Relaxed structures: HfTaNb2C4

In HfTaNb2C4, one Ta atom in 4 was replaced by Ti, Zr or Sn. All runs used one cell of 32 atoms, in which the atoms and the lattice relaxed.

Ti substituting for Ta in HfTaNb2C4 (P4/mmm), 1 in 4, relaxed in PBEsol (VASP):
{"group": "I4/mmm", "cell": {"a": 8.955, "c": 8.939}, "sites": [["C", "4d", 0, 0.5, 0.25], ["C", "4e", 0, 0, 0.2516], ["C", "8f", 0.25, 0.25, 0.25], ["C", "8i", 0, 0.2501, 0], ["C", "8j", 0, 0.2495, 0.5], ["Hf", "8h", 0.2497, 0.2497, 0.5], ["Nb", "16n", 0, 0.2473, 0.2512], ["Ta", "2a", 0, 0, 0], ["Ta", "4c", 0, 0.5, 0], ["Ti", "2b", 0, 0, 0.5]]}

Zr substituting for Ta in HfTaNb2C4 (P4/mmm), 1 in 4, relaxed in PBEsol (VASP):
{"group": "I4/mmm", "cell": {"a": 8.997, "c": 8.978}, "sites": [["C", "4d", 0, 0.5, 0.25], ["C", "4e", 0, 0, 0.2453], ["C", "8f", 0.25, 0.25, 0.25], ["C", "8i", 0, 0.2496, 0], ["C", "8j", 0, 0.2547, 0.5], ["Hf", "8h", 0.2493, 0.2493, 0], ["Nb", "16n", 0, 0.2518, 0.2501], ["Ta", "2a", 0, 0, 0], ["Ta", "4c", 0, 0.5, 0], ["Zr", "2b", 0, 0, 0.5]]}

Sn substituting for Ta in HfTaNb2C4 (P4/mmm), 1 in 4, relaxed in PBEsol (VASP):
{"group": "I4/mmm", "cell": {"a": 9.004, "c": 8.995}, "sites": [["C", "4d", 0, 0.5, 0.25], ["C", "4e", 0, 0, 0.245], ["C", "8f", 0.25, 0.25, 0.25], ["C", "8i", 0, 0.2493, 0], ["C", "8j", 0, 0.2543, 0.5], ["Hf", "8h", 0.2496, 0.2496, 0], ["Nb", "16n", 0, 0.2549, 0.246], ["Sn", "2b", 0, 0, 0.5], ["Ta", "2a", 0, 0, 0], ["Ta", "4c", 0, 0.5, 0]]}
